Relaxed structures: Ba2SrTi3O9

In Ba2SrTi3O9, every Ba atom was replaced by Ca or Pb. Each began in the structure of Ba2SrTi3O9, and the atoms and the lattice relaxed within its symmetry.

Pb2SrTi3O9 (Amm2), relaxed in PBEsol (VASP):
{"group": "Amm2", "cell": {"a": 3.895, "b": 16.683, "c": 5.614}, "sites": [["O", "2b", 0.5, 0, 0.036], ["O", "4d", 0, 0.0814, 0.7811], ["O", "4d", 0, 0.0824, 0.2879], ["O", "4d", 0, 0.2483, 0.2794], ["O", "4e", 0.5, 0.164, 0.525], ["Pb", "4e", 0.5, 0.1666, 0.0874], ["Sr", "2b", 0.5, 0, 0.5627], ["Ti", "2a", 0, 0, 0.0607], ["Ti", "4d", 0, 0.1658, 0.5696]]}

Pb2SrTi3O9 (Amm2), held on the lattice of Ba2SrTi3O9, relaxed in r2SCAN (VASP):
{"group": "Amm2", "cell": {"a": 3.956, "b": 16.908, "c": 5.657}, "sites": [["O", "2b", 0.5, 0, 0.9868], ["O", "4d", 0, 0.0817, 0.2453], ["O", "4d", 0, 0.0821, 0.7388], ["O", "4d", 0, 0.2486, 0.7483], ["O", "4e", 0.5, 0.1638, 0.5004], ["Pb", "4e", 0.5, 0.1666, 0.9303], ["Sr", "2b", 0.5, 0, 0.4597], ["Ti", "2a", 0, 0, 0.9622], ["Ti", "4d", 0, 0.1656, 0.4526]]}

Pb2SrTi3O9 (Amm2), held on the lattice of Ba2SrTi3O9, relaxed in PBEsol (VASP):
{"group": "Amm2", "cell": {"a": 3.934, "b": 16.807, "c": 5.622}, "sites": [["O", "2b", 0.5, 0, 0.0363], ["O", "4d", 0, 0.0815, 0.7794], ["O", "4d", 0, 0.0824, 0.2861], ["O", "4d", 0, 0.2483, 0.277], ["O", "4e", 0.5, 0.1639, 0.5245], ["Pb", "4e", 0.5, 0.1667, 0.0909], ["Sr", "2b", 0.5, 0, 0.565], ["Ti", "2a", 0, 0, 0.0618], ["Ti", "4d", 0, 0.1657, 0.5706]]}
